Computed properties of ZrSiGe2 (P-4m2)

This crystal was built from SnSiGe2 (P-4m2; itself made from SiGe by substitution) by replacing Sn by Zr.

Method
The geometry is from PBEsol (our DFT code, 420 eV cutoff) under symmetry constraints. Values from SCAN (VASP) and PW91 (VASP) follow a separate relaxation.

Computing times, on virtual CPUs of a shared Intel Xeon (Granite Rapids) server
Method | k-points | One run
PBEsol (our DFT code) | 9×9×7 | 36 s on 1 CPU
PW91 (VASP) | 9×9×7 | not given
SCAN (VASP) | 9×9×7 | not given
One run is the wall time to compute the 4-atom cell from scratch, at fixed geometry with those k-points, plus any analysis of its bands, orbitals and charges, which differs between methods.

A machine-learned potential finds that this structure, once disturbed, distorts and gains at least 492 meV per atom. The density of states is a broadened average over interpolated bands, and can be 20% or more from the value at the Fermi level itself. The Fermi velocity is from interpolated bands, which at times puts it 10 to 20% too low.

Structure
{"space_group": "P-4m2 (No. 115)", "abc_angstrom": [3.912, 3.912, 6.376], "angles": [90, 90, 90], "sites": [["Si", "1c", 0.5, 0.5, 0.5], ["Ge", "2g", 0, 0.5, 0.2813], ["Zr", "1a", 0, 0, 0]]}

Stability
At 0 K, PBEsol finds it unstable, with imaginary vibration at the zone centre (down to 44i cm⁻¹). In PBEsol it is unstable against its elements.

Properties
Property | Method and value
Formation energy (eV/atom) | PBEsol gives 0.342, SCAN gives 0.320, PW91 gives 0.305
Volume per atom (Å³) | PBEsol gives 24.40, SCAN gives 25.03, PW91 gives 25.47
Density of states at E_F (states/eV per atom) | PBEsol gives 0.62, SCAN gives 0.37, PW91 gives 0.52
Highest phonon at Γ (cm⁻¹) | PBEsol gives 325
Mean Fermi velocity (10⁵ m/s) | PBEsol gives 3.0, SCAN gives 3.2, PW91 gives 2.9

It has no band gap in PBEsol, and the states at the Fermi level are mainly Zr d and Ge p. The machine-learned potential PET-MAD-S 1.6 has no result, as it relaxes the crystal to another structure.